Relaxed structures: Fe3Pt

Films of Fe3Pt with (311) faces were cut to different thicknesses. Each has the bulk's composition, and bare surfaces. The in-plane lattice was held at the bulk's, and all atoms relaxed.

The (311) surface of Fe3Pt (Pm-3m), 4.4 Å film, spin-polarized, relaxed in r2SCAN:
16
Lattice="5.2968 0 0 -2.6484 8.7837 0 0 0 16.3169" pbc="T T F"
Pt 0 6.728 6.376
Fe 2.648 6.766 6.378
Pt 2.648 4.311 7.029
Fe 0 4.321 7.139
Fe 1.325 2.081 7.155
Fe 3.972 2.081 7.155
Fe -1.364 8.37 7.743
Fe 1.364 8.37 7.743
Fe -1.364 6.003 8.574
Fe 1.364 6.003 8.574
Fe 2.648 1.269 9.178
Fe 1.323 3.508 9.162
Fe 3.973 3.508 9.162
Pt 0 1.278 9.288
Pt 0 7.645 9.941
Fe 2.648 7.607 9.939

The (311) surface of Fe3Pt (Pm-3m), 4.4 Å film, spin-polarized, relaxed in PBEsol:
16
Lattice="5.1858 0 0 -2.5929 8.5997 0 0 0 16.3169" pbc="T T F"
Pt 0 6.434 6.447
Fe 2.593 6.583 6.461
Fe 1.261 1.986 7.075
Fe 3.924 1.986 7.075
Pt 2.593 4.175 7.059
Fe 0 4.093 7.351
Fe -1.328 8.205 7.705
Fe 1.328 8.205 7.705
Fe -1.328 5.868 8.612
Fe 1.328 5.868 8.612
Fe 2.593 1.38 8.966
Fe 1.331 3.486 9.242
Fe 3.854 3.486 9.242
Pt 0 1.298 9.258
Fe 2.593 7.489 9.856
Pt 0 7.638 9.87

The (311) surface of Fe3Pt (Pm-3m), 5.5 Å film, spin-polarized, relaxed in r2SCAN:
20
Lattice="5.2968 0 0 -2.6484 8.7837 0 0 0 17.4226" pbc="T T F"
Fe 2.648 6.338 6.531
Pt 0 6.528 6.542
Fe 1.407 1.87 6.615
Fe 3.89 1.87 6.615
Fe 0 4.064 7.341
Pt 2.648 3.99 7.417
Fe -1.367 8.334 7.681
Fe 1.367 8.334 7.681
Pt 0 1.597 8.711
Fe 2.648 1.597 8.711
Fe -1.324 5.989 8.711
Fe 1.324 5.989 8.711
Fe 1.282 3.643 9.742
Fe 4.015 3.643 9.742
Pt 0 7.988 10.006
Fe 2.648 7.914 10.082
Fe 1.407 1.324 10.807
Fe 3.89 1.324 10.807
Pt 2.648 5.45 10.881
Fe 0 5.64 10.891

The (311) surface of Fe3Pt (Pm-3m), 5.5 Å film, spin-polarized, relaxed in PBEsol:
20
Lattice="5.1858 0 0 -2.5929 8.5997 0 0 0 17.4226" pbc="T T F"
Pt 0 6.347 6.536
Fe 1.333 1.873 6.62
Fe 3.853 1.873 6.62
Fe 2.593 6.305 6.614
Pt 2.593 3.929 7.451
Fe 0 3.986 7.483
Fe -1.314 8.185 7.672
Fe 1.314 8.185 7.672
Pt 0 1.564 8.711
Fe 2.593 1.564 8.711
Fe -1.296 5.863 8.711
Fe 1.296 5.863 8.711
Fe 1.279 3.542 9.75
Fe 3.907 3.542 9.75
Fe 2.593 7.741 9.939
Pt 0 7.798 9.972
Fe 1.333 1.254 10.803
Fe 3.853 1.254 10.803
Fe 0 5.422 10.808
Pt 2.593 5.379 10.886

The (311) surface of Fe3Pt (Pm-3m), 6.6 Å film, spin-polarized, relaxed in r2SCAN:
24
Lattice="5.2968 0 0 -2.6484 8.7837 0 0 0 18.5282" pbc="T T F"
Fe 2.648 6.27 6.544
Pt 0 6.439 6.499
Fe 1.293 1.955 6.677
Fe 4.004 1.955 6.677
Pt 2.648 3.98 7.526
Fe 0 4.103 7.54
Fe -1.364 8.362 7.479
Fe 1.364 8.362 7.479
Fe 2.648 1.548 8.722
Fe -1.35 6.032 8.711
Fe 1.35 6.032 8.711
Pt 0 1.566 8.775
Fe 1.35 3.55 9.817
Fe 3.947 3.55 9.817
Pt 0 8.016 9.753
Fe 2.648 8.035 9.807
Fe 1.364 1.22 11.049
Fe 3.933 1.22 11.049
Fe 0 5.479 10.988
Pt 2.648 5.603 11.003
Fe -1.293 7.628 11.851
Fe 1.293 7.628 11.851
Pt 0 3.143 12.029
Fe 2.648 3.312 11.985

The (311) surface of Fe3Pt (Pm-3m), 6.6 Å film, spin-polarized, relaxed in PBEsol:
24
Lattice="5.1858 0 0 -2.5929 8.5997 0 0 0 18.5282" pbc="T T F"
Fe 1.302 1.887 6.639
Fe 3.884 1.887 6.639
Pt 0 6.249 6.577
Fe 2.593 6.275 6.641
Pt 2.593 3.924 7.467
Fe 0 3.96 7.623
Fe -1.321 8.199 7.562
Fe 1.321 8.199 7.562
Fe 2.593 1.554 8.699
Pt 0 1.545 8.76
Fe -1.33 5.872 8.758
Fe 1.33 5.872 8.758
Fe 1.33 3.51 9.77
Fe 3.855 3.51 9.77
Pt 0 7.836 9.768
Fe 2.593 7.828 9.83
Fe 0 5.421 10.906
Fe 1.321 1.183 10.966
Fe 3.865 1.183 10.966
Pt 2.593 5.458 11.061
Fe 2.593 3.107 11.888
Fe -1.302 7.494 11.889
Fe 1.302 7.494 11.889
Pt 0 3.133 11.951
